Relaxed structures: PtMn

The crystal structure of PtMn was changed from P4/mmm to CsCl type or CuPt type. The composition was held, and the atoms and the lattice relaxed within each structure's symmetry.

PtMn (P4/mmm), spin-polarized, not the ground state, relaxed in LDA (GPAW) (doubtful):
{"group": "P4/mmm", "cell": {"a": 2.631, "c": 3.692}, "sites": [["Mn", "1a", 0, 0, 0], ["Pt", "1d", 0.5, 0.5, 0.5]]}

PtMn (R-3m), spin-polarized, not the ground state, relaxed in PBEsol (VASP):
{"group": "R-3m", "cell": {"a": 2.807, "c": 12.699}, "sites": [["Mn", "3a", 0, 0, 0], ["Pt", "3b", 0, 0, 0.5]]}

PtMn (R-3m), spin-polarized, not the ground state, relaxed in r2SCAN (VASP):
{"group": "R-3m", "cell": {"a": 2.864, "c": 12.789}, "sites": [["Mn", "3a", 0, 0, 0], ["Pt", "3b", 0, 0, 0.5]]}
